Relaxed structures: RuNiCuAl2

A uniaxial stress strained RuNiCuAl2 along [110]. Positive strain is tensile. The atoms and the rest of the lattice relaxed, so that the only stress is the imposed one.

RuNiCuAl2 (I4mm), -1.2% uniaxial strain along [110], relaxed in r2SCAN:
{"group": "Fmm2", "cell": {"a": 4.135, "b": 4.185, "c": 14.25}, "sites": [["Al", "4a", 0, 0, 0.2024], ["Al", "4a", 0, 0, 0.9951], ["Cu", "4a", 0, 0, 0.8029], ["Ni", "4a", 0, 0, 0.3994], ["Ru", "4a", 0, 0, 0.6002]]}

RuNiCuAl2 (I4mm), -1.2% uniaxial strain along [110], relaxed in PBEsol:
{"group": "Fmm2", "cell": {"a": 4.128, "b": 4.177, "c": 14.217}, "sites": [["Al", "4a", 0, 0, 0.203], ["Al", "4a", 0, 0, 0.9944], ["Cu", "4a", 0, 0, 0.8031], ["Ni", "4a", 0, 0, 0.3992], ["Ru", "4a", 0, 0, 0.6003]]}

RuNiCuAl2 (I4mm), +1.2% uniaxial strain along [110], relaxed in r2SCAN:
{"group": "Fmm2", "cell": {"a": 4.186, "b": 4.236, "c": 14.065}, "sites": [["Al", "4a", 0, 0, 0.0047], ["Al", "4a", 0, 0, 0.7976], ["Cu", "4a", 0, 0, 0.1969], ["Ni", "4a", 0, 0, 0.6012], ["Ru", "4a", 0, 0, 0.3996]]}

RuNiCuAl2 (I4mm), +1.2% uniaxial strain along [110], relaxed in PBEsol:
{"group": "Fmm2", "cell": {"a": 4.179, "b": 4.228, "c": 14.024}, "sites": [["Al", "4a", 0, 0, 0.0054], ["Al", "4a", 0, 0, 0.7969], ["Cu", "4a", 0, 0, 0.1967], ["Ni", "4a", 0, 0, 0.6014], ["Ru", "4a", 0, 0, 0.3996]]}

RuNiCuAl2 (I4mm), +2.4% uniaxial strain along [110], relaxed in r2SCAN:
{"group": "Fmm2", "cell": {"a": 4.187, "b": 4.286, "c": 13.98}, "sites": [["Al", "4a", 0, 0, 0.0046], ["Al", "4a", 0, 0, 0.7976], ["Cu", "4a", 0, 0, 0.1967], ["Ni", "4a", 0, 0, 0.6015], ["Ru", "4a", 0, 0, 0.3996]]}

RuNiCuAl2 (I4mm), +2.4% uniaxial strain along [110], relaxed in PBEsol:
{"group": "Fmm2", "cell": {"a": 4.181, "b": 4.278, "c": 13.939}, "sites": [["Al", "4a", 0, 0, 0.0053], ["Al", "4a", 0, 0, 0.7969], ["Cu", "4a", 0, 0, 0.1966], ["Ni", "4a", 0, 0, 0.6017], ["Ru", "4a", 0, 0, 0.3996]]}

RuNiCuAl2 (I4mm), +2.4% uniaxial strain along [110], other dimensions held, relaxed in r2SCAN:
{"group": "Fmm2", "cell": {"a": 4.185, "b": 4.286, "c": 14.154}, "sites": [["Al", "4a", 0, 0, 0.0043], ["Al", "4a", 0, 0, 0.7981], ["Cu", "4a", 0, 0, 0.1968], ["Ni", "4a", 0, 0, 0.6011], ["Ru", "4a", 0, 0, 0.3996]]}

RuNiCuAl2 (I4mm), +2.4% uniaxial strain along [110], other dimensions held, relaxed in PBEsol:
{"group": "Fmm2", "cell": {"a": 4.178, "b": 4.278, "c": 14.117}, "sites": [["Al", "4a", 0, 0, 0.0051], ["Al", "4a", 0, 0, 0.7974], ["Cu", "4a", 0, 0, 0.1966], ["Ni", "4a", 0, 0, 0.6012], ["Ru", "4a", 0, 0, 0.3996]]}
